Trigonal GeRhTe3 from first principles

The starting structure is a calculated one from the Alexandria database (agm002152677).

How was it computed?
The geometry is from HSE06+D3 (VASP, 500 eV cutoff) under symmetry constraints. Single-point runs followed with rMS-RPBEl (VASP) and r2SCAN (our DFT code). Values from r2SCAN+D3(BJ) (our DFT code) follow a separate relaxation.

Computing times, on virtual CPUs of a shared AMD EPYC server
Method | k-points | One run
HSE06+D3 (VASP) | 3×3×3 | not given
r2SCAN+D3(BJ) (our DFT code) | 6×6×6 | 1.7 min on 1 CPU
rMS-RPBEl (VASP) | 6×6×6 | not given
r2SCAN (our DFT code) | 6×6×6 | 70 s on 4 CPUs
PBEsol+DMFT (w2dynamics) | 6×6×6 | not given
One run is the wall time to compute the 10-atom cell from scratch, at fixed geometry with those k-points, plus any analysis of its bands, orbitals and charges, which differs between methods. Semilocal runs correct the energies, forces and stresses of HSE06+D3 (VASP) for a coarse k-mesh, and a single run's time leaves them out. DMFT's k-points and times are for primitive cells, which can have fewer atoms, and one run covers its bands and all the iterations of its loop.

Spin-orbit coupling is left out of the properties listed below, though the crystal holds Te. HSE06+D3 (VASP): In tests on layered crystals, this functional mostly had a layer's own lattice within 1%, but put the layers 2 to 3% too far apart. rMS-RPBEl is a regularised meta-GGA “made simple”, meant for molecules on metals. rMS-RPBEl typically makes a semiconductor's gap 0.8 eV too narrow. The HSE06+D3 k-mesh is coarse, which can put its gap about 0.05 eV off.

Where are the atoms?
data_GeRhTe3
_symmetry_space_group_name_H-M 'R-3'
_symmetry_Int_Tables_number 148
_cell_length_a 6.752
_cell_length_b 6.752
_cell_length_c 20.446
_cell_angle_alpha 90
_cell_angle_beta 90
_cell_angle_gamma 120
loop_
_atom_site_label
_atom_site_fract_x
_atom_site_fract_y
_atom_site_fract_z
Ge1 0 0 0.4418
Rh1 0 0 0.1656
Te1 0.3369 0.0476 0.0875

What does the calculation predict?
Method | Band gap (eV) | Formation energy (eV/atom) | Volume per atom (Å³)
HSE06+D3 | 0.86 | n/a | 26.90
r2SCAN+D3(BJ) | 0.31 | −0.302 | 26.69
rMS-RPBEl | 0.42 | n/a | n/a
r2SCAN | 0.56 | n/a | n/a

In HSE06+D3 the valence edge is mainly Te p. rVV10 in our DFT code disagrees on the band gap, giving 0.00 eV. Dynamical mean-field theory (PBEsol+DMFT in w2dynamics; U = 4.5 eV and J = 0.67 eV on Rh d; a static U of 2 eV on Te p) describes the paramagnet at 600 K. Such results depend on U and J, and a gap is typically 0.6 eV off. The paramagnet is an insulator, whose states are 13% Rh d just below the gap and 25% just above. It has a gap of about 0.5 eV and no large unscreened d moment.

What is known of its stability?
At 0 K, rVV10 in our DFT code finds no imaginary vibration at the zone centre.